Relaxed structures: NiSi

Films of NiSi with (001) faces were cut to different thicknesses. Each has the bulk's composition, and bare surfaces. The in-plane lattice was held at the bulk's, and all atoms relaxed.

NiSi (Pnma), relaxed in vdW-DF2 (VASP):
{"group": "Pnma", "cell": {"a": 5.313, "b": 3.409, "c": 5.849}, "sites": [["Ni", "4c", 0.0033, 0.25, 0.8053], ["Si", "4c", 0.1851, 0.25, 0.4215]]}

The (001) surface of NiSi (Pnma), 5.5 Å film, relaxed in r2SCAN (VASP):
8
Lattice="5.1297 0 0 0 3.3294 0 0 0 17.5519" pbc="T T F"
Si 4.206 2.497 6.751
Ni 2.724 0.832 7.163
Ni 0.076 0.832 7.799
Si 1.614 2.497 8.196
Si 3.515 0.832 9.356
Ni 5.054 2.497 9.753
Ni 2.406 2.497 10.389
Si 0.923 0.832 10.801

The (001) surface of NiSi (Pnma), 5.5 Å film, relaxed in vdW-DF2 (VASP):
8
Lattice="5.3136 0 0 0 3.4083 0 0 0 17.5519" pbc="T T F"
Si 4.305 2.556 6.423
Ni 2.808 0.852 7.218
Ni 5.313 0.852 7.648
Si 1.549 2.556 8.129
Si 3.764 0.852 9.423
Ni 0.001 2.556 9.904
Ni 2.506 2.556 10.334
Si 1.009 0.852 11.128

The (001) surface of NiSi (Pnma), 8.3 Å film, relaxed in r2SCAN (VASP):
12
Lattice="5.1297 0 0 0 3.3294 0 0 0 20.3052" pbc="T T F"
Si 4.156 2.497 6.635
Ni 2.668 0.832 7.106
Ni 0.046 0.832 7.724
Si 1.622 2.497 8.235
Si 3.501 0.832 9.24
Ni 5.094 2.497 9.824
Ni 2.529 2.497 10.482
Si 0.937 0.832 11.065
Si 4.186 2.497 12.07
Ni 2.61 0.832 12.581
Ni 0.103 0.832 13.199
Si 1.591 2.497 13.671

The (001) surface of NiSi (Pnma), 8.3 Å film, relaxed in vdW-DF2 (VASP):
12
Lattice="5.3136 0 0 0 3.4083 0 0 0 20.3052" pbc="T T F"
Si 4.276 2.556 6.264
Ni 2.761 0.852 7.031
Ni 0.012 0.852 7.504
Si 1.616 2.556 8.124
Si 3.713 0.852 9.169
Ni 0.007 2.556 9.866
Ni 2.663 2.556 10.439
Si 1.056 0.852 11.137
Si 4.273 2.556 12.181
Ni 2.669 0.852 12.801
Ni 0.104 0.852 13.275
Si 1.62 2.556 14.041

The (001) surface of NiSi (Pnma), 11.0 Å film, relaxed in vdW-DF2 (VASP):
16
Lattice="5.3136 0 0 0 3.4083 0 0 0 23.0585" pbc="T T F"
Si 4.265 2.556 6.215
Ni 2.742 0.852 6.929
Ni 0.001 0.852 7.45
Si 1.618 2.556 8.038
Si 3.676 0.852 9.082
Ni 5.306 2.556 9.762
Ni 2.64 2.556 10.368
Si 0.998 0.852 11.063
Si 4.315 2.556 11.995
Ni 2.673 0.852 12.69
Ni 0.007 0.852 13.297
Si 1.637 2.556 13.977
Si 3.696 0.852 15.021
Ni 5.313 2.556 15.608
Ni 2.572 2.556 16.129
Si 1.048 0.852 16.844

The (001) surface of NiSi (Pnma), 13.8 Å film, relaxed in vdW-DF2 (VASP):
20
Lattice="5.3136 0 0 0 3.4083 0 0 0 25.8118" pbc="T T F"
Si 4.286 2.556 6.078
Ni 2.754 0.852 6.836
Ni 0.006 0.852 7.349
Si 1.622 2.556 7.936
Si 3.684 0.852 8.976
Ni 0.002 2.556 9.666
Ni 2.647 2.556 10.273
Si 1.004 0.852 10.973
Si 4.327 2.556 11.898
Ni 2.68 0.852 12.595
Ni 0.023 0.852 13.217
Si 1.67 2.556 13.914
Si 3.661 0.852 14.839
Ni 5.304 2.556 15.539
Ni 2.659 2.556 16.146
Si 1.027 0.852 16.836
Si 4.279 2.556 17.876
Ni 2.663 0.852 18.463
Ni 0.098 0.852 18.976
Si 1.629 2.556 19.734
